Relaxed structures: CrTe2

In a sheet of CrTe2, every Te atom was replaced by S or Se. Each began in the structure of CrTe2, and the atoms and the in-plane lattice relaxed within its symmetry.

A sheet of CrTe2, spin-polarized, relaxed in PBEsol (VASP):
3
Lattice="3.6164 0 0 -1.8082 3.1319 0 0 0 16.1083" pbc="T T F"
Te 0 2.088 6.404
Cr 0 0 8.054
Te 1.808 1.044 9.705

A sheet of CrTe2, spin-polarized, relaxed in LDA (GPAW):
3
Lattice="3.5645 0 0 -1.7822 3.0869 0 0 0 16.1083" pbc="T T F"
Te 0 2.058 6.426
Cr 0 0 8.054
Te 1.782 1.029 9.683

A sheet of CrTe2, spin-polarized, relaxed in r2SCAN (VASP):
3
Lattice="3.7014 0 0 -1.8507 3.2055 0 0 0 16.1083" pbc="T T F"
Te 0 2.137 6.38
Cr 0 0 8.054
Te 1.851 1.069 9.729

A sheet of CrS2, spin-polarized, not the ground state, unstable to distortion according to a learned potential, relaxed in PBEsol (VASP):
3
Lattice="3.2395 0 0 -1.6197 2.8055 0 0 0 15.8545" pbc="T T F"
S 0 1.87 6.559
Cr 0 0 7.927
S 1.62 0.935 9.296

A sheet of CrS2, spin-polarized, not the ground state, unstable to distortion according to a learned potential, relaxed in r2SCAN (VASP):
3
Lattice="3.3027 0 0 -1.6514 2.8603 0 0 0 15.8545" pbc="T T F"
S 0 1.907 6.548
Cr 0 0 7.927
S 1.651 0.953 9.306

A sheet of CrSe2, spin-polarized, not the ground state, unstable to distortion according to a learned potential, relaxed in PBEsol (VASP):
3
Lattice="3.384 0 0 -1.692 2.9307 0 0 0 16.0269" pbc="T T F"
Se 0 1.954 6.529
Cr 0 0 8.013
Se 1.692 0.977 9.498

A sheet of CrSe2, spin-polarized, not the ground state, unstable to distortion according to a learned potential, relaxed in LDA (GPAW):
3
Lattice="3.3044 0 0 -1.6522 2.8617 0 0 0 16.0269" pbc="T T F"
Se 0 1.908 6.521
Cr 0 0 8.013
Se 1.652 0.954 9.506

A sheet of CrSe2, spin-polarized, not the ground state, unstable to distortion according to a learned potential, relaxed in r2SCAN (GPAW):
3
Lattice="3.445 0 0 -1.7225 2.9835 0 0 0 16.0269" pbc="T T F"
Se 0 1.989 6.509
Cr 0 0 8.013
Se 1.723 0.994 9.518
